Relaxed structures from a DFT study of H on N's site in AlN (P63mc); H relaxed off the site, like an interstitial beside a vacancy

They can include metastable forms, forms that only their symmetry keeps from distorting, and reference structures, such as a clean host or a free molecule. Many lattices were held, and may come from another functional.

A supercell with the defect (36 Al, 1 H and 35 N atoms, charge -1, net moment 1 μB), relaxed in r2SCAN:
72
Lattice="9.3154 0 0 4.6577 8.0673 0 0 0 9.952" pbc="T T T"
Al 3.099 1.787 0.014
Al 6.245 1.786 0.029
Al 4.666 4.478 0.017
Al 7.786 4.458 0.029
Al 10.865 4.469 0.007
Al 6.213 7.181 0.013
Al 9.317 7.171 0.013
Al 12.432 7.183 0.008
H 8.308 2.38 1.201
N 3.103 1.786 1.91
N 6.162 1.786 1.925
N 10.817 4.44 1.908
N 4.638 4.495 1.913
N 7.745 4.526 1.925
N 6.214 7.181 1.909
N 9.314 7.172 1.908
N 12.431 7.237 1.909
Al 1.475 0.944 2.485
Al 4.642 0.889 2.506
Al 7.832 1.04 2.522
Al 9.227 3.441 2.511
Al 3.082 3.575 2.489
Al 6.21 3.586 2.495
Al 4.656 6.301 2.49
Al 7.761 6.292 2.505
Al 10.864 6.276 2.484
N 1.573 0.885 4.42
N 4.649 0.892 4.404
N 7.726 0.876 4.444
N 3.105 3.585 4.391
N 6.203 3.589 4.398
N 9.314 3.622 4.437
N 4.657 6.276 4.391
N 7.763 6.284 4.403
N 10.867 6.274 4.381
Al 9.307 1.796 4.909
Al 3.105 1.791 4.984
Al 6.196 1.794 4.987
Al 4.655 4.484 4.98
Al 7.756 4.492 4.982
Al 10.871 4.49 4.974
Al 6.212 7.172 4.984
Al 9.318 7.169 4.989
Al 12.414 7.162 4.978
N 9.317 1.792 6.844
N 3.115 1.798 6.881
N 6.201 1.798 6.881
N 4.662 4.48 6.883
N 7.754 4.488 6.877
N 10.889 4.49 6.869
N 12.424 7.15 6.873
N 6.211 7.16 6.881
N 9.322 7.168 6.891
Al 1.551 0.898 7.435
Al 7.765 0.888 7.421
Al 9.324 3.59 7.417
Al 4.661 0.898 7.484
Al 3.11 3.586 7.474
Al 6.215 3.584 7.48
Al 4.661 6.271 7.475
Al 7.764 6.271 7.483
Al 10.876 6.27 7.484
N 1.563 0.892 9.324
N 7.756 0.863 9.3
N 9.342 3.617 9.294
N 4.666 0.898 9.378
N 3.114 3.584 9.372
N 6.219 3.582 9.377
N 4.664 6.27 9.373
N 7.766 6.269 9.377
N 10.877 6.271 9.385
Al 9.296 1.812 9.895

A supercell with the defect (96 Al, 1 H and 95 N atoms, charge -1, net moment 1 μB), relaxed in r2SCAN:
192
Lattice="12.4205 0 0 6.2102 10.7565 0 0 0 14.928" pbc="T T T"
Al 3.091 1.787 0.014
Al 6.215 1.789 0.016
Al 9.351 1.788 0.034
Al 4.655 4.477 0.014
Al 7.773 4.475 0.018
Al 10.89 4.451 0.037
Al 13.964 4.464 0.009
Al 6.212 7.173 0.014
Al 9.321 7.168 0.016
Al 12.419 7.164 0.014
Al 15.526 7.169 0.016
Al 7.759 9.872 0.017
Al 10.868 9.859 0.013
Al 13.979 9.864 0.013
Al 17.088 9.871 0.011
H 11.415 2.392 1.205
N 3.098 1.781 1.91
N 6.198 1.79 1.914
N 9.279 1.785 1.93
N 13.911 4.421 1.912
N 4.636 4.478 1.913
N 7.753 4.485 1.916
N 10.844 4.536 1.932
N 6.2 7.182 1.913
N 9.31 7.182 1.914
N 12.419 7.174 1.912
N 15.516 7.172 1.915
N 7.776 9.851 1.911
N 10.873 9.857 1.912
N 13.972 9.86 1.91
N 17.098 9.93 1.91
Al 1.47 0.925 2.491
Al 4.645 0.893 2.5
Al 7.756 0.894 2.508
Al 10.974 1.051 2.509
Al 12.321 3.466 2.538
Al 3.073 3.566 2.498
Al 6.2 3.584 2.497
Al 9.322 3.583 2.505
Al 13.953 6.246 2.495
Al 4.65 6.276 2.497
Al 7.759 6.282 2.497
Al 10.862 6.294 2.511
Al 6.211 8.992 2.495
Al 9.315 8.971 2.503
Al 12.427 8.963 2.499
Al 15.542 8.994 2.494
N 1.574 0.885 4.426
N 4.659 0.897 4.401
N 7.751 0.896 4.408
N 10.842 0.884 4.44
N 3.101 3.587 4.4
N 6.205 3.587 4.398
N 9.308 3.593 4.41
N 4.657 6.276 4.396
N 7.76 6.279 4.398
N 10.862 6.293 4.411
N 13.974 6.279 4.394
N 6.21 8.967 4.399
N 9.318 8.965 4.403
N 12.422 8.966 4.4
N 15.526 8.964 4.394
N 12.417 3.631 4.458
Al 12.415 1.801 4.926
Al 3.105 1.79 4.988
Al 6.205 1.794 4.986
Al 9.308 1.793 4.987
Al 4.652 4.482 4.981
Al 7.757 4.485 4.984
Al 10.859 4.498 4.997
Al 13.973 4.492 4.995
Al 6.207 7.175 4.981
Al 9.31 7.177 4.99
Al 12.421 7.173 4.987
Al 15.524 7.174 4.976
Al 7.765 9.862 4.988
Al 10.868 9.861 4.986
Al 13.975 9.862 4.985
Al 17.074 9.862 4.986
N 3.111 1.796 6.889
N 6.207 1.795 6.887
N 9.306 1.797 6.89
N 12.421 1.794 6.867
N 4.659 4.484 6.883
N 7.756 4.486 6.885
N 10.857 4.491 6.897
N 13.982 4.49 6.895
N 6.209 7.169 6.882
N 9.311 7.173 6.889
N 12.421 7.173 6.887
N 15.525 7.172 6.879
N 7.763 9.853 6.889
N 10.869 9.86 6.887
N 13.972 9.859 6.885
N 17.077 9.851 6.889
Al 10.871 0.9 7.448
Al 12.42 3.585 7.449
Al 1.548 0.9 7.452
Al 4.658 0.897 7.474
Al 7.76 0.897 7.471
Al 3.109 3.587 7.471
Al 6.209 3.587 7.474
Al 9.31 3.589 7.47
Al 4.656 6.276 7.47
Al 7.761 6.276 7.474
Al 10.867 6.28 7.475
Al 13.975 6.279 7.474
Al 6.211 8.961 7.469
Al 9.316 8.965 7.474
Al 12.422 8.965 7.475
Al 15.525 8.963 7.471
N 1.557 0.895 9.357
N 4.662 0.895 9.372
N 7.76 0.894 9.369
N 10.867 0.894 9.355
N 3.112 3.587 9.367
N 6.212 3.586 9.374
N 9.312 3.588 9.367
N 12.423 3.589 9.356
N 4.658 6.275 9.371
N 7.764 6.274 9.374
N 10.87 6.28 9.372
N 13.975 6.281 9.37
N 6.214 8.958 9.365
N 9.32 8.963 9.372
N 12.422 8.964 9.375
N 15.522 8.96 9.368
Al 3.107 1.793 9.95
Al 9.315 1.793 9.946
Al 12.421 1.793 9.935
Al 10.868 4.482 9.948
Al 13.977 4.483 9.944
Al 7.764 9.859 9.949
Al 17.079 9.856 9.942
Al 6.212 1.792 9.965
Al 4.66 4.482 9.964
Al 7.765 4.481 9.965
Al 6.211 7.17 9.963
Al 9.317 7.171 9.965
Al 12.422 7.171 9.965
Al 15.526 7.171 9.965
Al 10.87 9.86 9.964
Al 13.975 9.86 9.964
N 3.111 1.794 11.844
N 9.312 1.793 11.839
N 12.421 1.79 11.829
N 10.867 4.482 11.841
N 13.985 4.485 11.836
N 17.08 9.844 11.833
N 7.764 9.853 11.844
N 6.212 1.791 11.863
N 4.662 4.481 11.861
N 7.766 4.479 11.863
N 6.213 7.166 11.861
N 9.317 7.169 11.863
N 12.423 7.168 11.864
N 15.527 7.168 11.863
N 10.87 9.858 11.861
N 13.976 9.859 11.863
Al 1.555 0.894 12.422
Al 10.865 0.885 12.407
Al 3.106 3.584 12.446
Al 12.429 3.589 12.413
Al 6.212 8.963 12.445
Al 4.657 0.897 12.453
Al 7.771 0.898 12.457
Al 6.214 3.584 12.456
Al 9.324 3.58 12.452
Al 4.66 6.273 12.455
Al 7.766 6.272 12.456
Al 10.87 6.266 12.457
Al 13.976 6.268 12.454
Al 9.315 8.964 12.453
Al 12.423 8.962 12.455
Al 15.532 8.963 12.454
N 1.559 0.893 14.304
N 4.658 0.897 14.35
N 10.851 0.858 14.273
N 3.108 3.583 14.344
N 9.325 3.58 14.348
N 12.446 3.604 14.283
N 6.214 8.961 14.343
N 9.315 8.964 14.349
N 7.772 0.9 14.352
N 6.213 3.585 14.354
N 4.66 6.272 14.352
N 7.765 6.272 14.354
N 10.87 6.263 14.352
N 13.978 6.268 14.355
N 12.424 8.962 14.351
N 15.532 8.96 14.354
Al 12.388 1.794 14.882

A supercell with the defect (36 Al, 1 H and 35 N atoms, charge -1, net moment 1 μB), relaxed in HSE06 with r2SCAN's correction to the forces for the k-mesh:
72
Lattice="9.3133 0 0 4.6567 8.0656 0 0 0 9.9491" pbc="T T T"
Al 3.099 1.786 0.017
Al 6.249 1.786 0.035
Al 4.666 4.477 0.02
Al 7.787 4.452 0.035
Al 10.863 4.467 0.011
Al 6.212 7.179 0.016
Al 9.315 7.169 0.016
Al 12.43 7.181 0.012
H 8.275 2.393 1.176
N 3.099 1.784 1.914
N 6.157 1.783 1.931
N 10.811 4.436 1.912
N 4.634 4.491 1.916
N 7.74 4.525 1.931
N 6.21 7.177 1.913
N 9.309 7.168 1.911
N 12.426 7.234 1.914
Al 1.473 0.944 2.48
Al 4.639 0.888 2.509
Al 7.824 1.037 2.528
Al 9.222 3.448 2.517
Al 3.081 3.573 2.492
Al 6.208 3.585 2.498
Al 4.655 6.299 2.493
Al 7.759 6.292 2.508
Al 10.86 6.275 2.486
N 1.569 0.89 4.417
N 4.649 0.894 4.407
N 7.729 0.879 4.447
N 3.106 3.587 4.393
N 6.204 3.591 4.401
N 9.314 3.621 4.441
N 4.658 6.276 4.394
N 7.763 6.287 4.407
N 10.866 6.276 4.383
Al 9.304 1.797 4.924
Al 3.102 1.791 4.985
Al 6.194 1.794 4.988
Al 4.654 4.483 4.982
Al 7.753 4.492 4.984
Al 10.869 4.49 4.976
Al 6.209 7.173 4.985
Al 9.315 7.168 4.992
Al 12.411 7.16 4.98
N 3.111 1.795 6.882
N 6.197 1.796 6.882
N 9.313 1.79 6.851
N 4.659 4.476 6.885
N 7.75 4.485 6.879
N 10.885 4.488 6.87
N 12.419 7.145 6.873
N 6.207 7.157 6.881
N 9.318 7.164 6.894
Al 1.552 0.897 7.439
Al 7.762 0.886 7.422
Al 9.323 3.591 7.419
Al 4.66 0.898 7.486
Al 3.11 3.585 7.476
Al 6.214 3.583 7.482
Al 4.66 6.269 7.476
Al 7.761 6.27 7.485
Al 10.874 6.268 7.486
N 1.565 0.893 9.326
N 7.757 0.861 9.298
N 9.346 3.619 9.292
N 4.669 0.901 9.38
N 3.117 3.585 9.373
N 6.221 3.583 9.378
N 4.666 6.269 9.374
N 7.767 6.268 9.379
N 10.878 6.271 9.388
Al 9.293 1.812 9.894

A supercell with the defect (36 Al, 1 H and 35 N atoms, charge -1, net moment 1 μB), relaxed in PBEsol with r2SCAN's correction to the forces for the k-mesh:
72
Lattice="9.3391 0 0 4.6695 8.0879 0 0 0 9.9644" pbc="T T T"
Al 3.109 1.791 0.016
Al 6.267 1.792 0.035
Al 4.679 4.488 0.019
Al 7.809 4.462 0.036
Al 10.894 4.478 0.011
Al 6.23 7.198 0.016
Al 9.341 7.189 0.015
Al 12.466 7.199 0.011
H 8.275 2.412 1.192
N 3.102 1.788 1.917
N 6.174 1.786 1.938
N 10.84 4.45 1.916
N 4.646 4.502 1.92
N 7.762 4.54 1.937
N 6.225 7.198 1.917
N 9.334 7.188 1.915
N 12.458 7.251 1.917
Al 1.466 0.95 2.48
Al 4.649 0.89 2.513
Al 7.853 1.037 2.519
Al 9.251 3.464 2.519
Al 3.089 3.583 2.495
Al 6.225 3.595 2.501
Al 4.668 6.316 2.495
Al 7.779 6.313 2.513
Al 10.89 6.293 2.489
N 1.573 0.893 4.422
N 4.663 0.896 4.415
N 7.754 0.885 4.446
N 3.115 3.598 4.4
N 6.221 3.602 4.408
N 9.34 3.632 4.446
N 4.672 6.294 4.4
N 7.785 6.305 4.415
N 10.896 6.294 4.39
Al 9.332 1.803 4.93
Al 3.111 1.797 4.991
Al 6.212 1.8 4.992
Al 4.666 4.496 4.989
Al 7.774 4.506 4.992
Al 10.899 4.503 4.984
Al 6.226 7.193 4.991
Al 9.342 7.189 5
Al 12.446 7.182 4.984
N 3.121 1.8 6.892
N 6.216 1.8 6.891
N 9.339 1.794 6.859
N 4.672 4.488 6.896
N 7.772 4.496 6.891
N 10.914 4.499 6.883
N 6.224 7.176 6.892
N 9.344 7.183 6.907
N 12.453 7.165 6.883
Al 1.557 0.899 7.448
Al 7.785 0.889 7.433
Al 9.349 3.598 7.432
Al 4.674 0.9 7.497
Al 3.119 3.594 7.487
Al 6.231 3.592 7.493
Al 4.673 6.286 7.487
Al 7.783 6.287 7.497
Al 10.904 6.286 7.497
N 1.572 0.894 9.34
N 7.78 0.864 9.314
N 9.372 3.622 9.313
N 4.684 0.904 9.396
N 3.126 3.594 9.389
N 6.238 3.592 9.394
N 4.68 6.286 9.389
N 7.789 6.283 9.396
N 10.909 6.288 9.403
Al 9.322 1.809 9.923
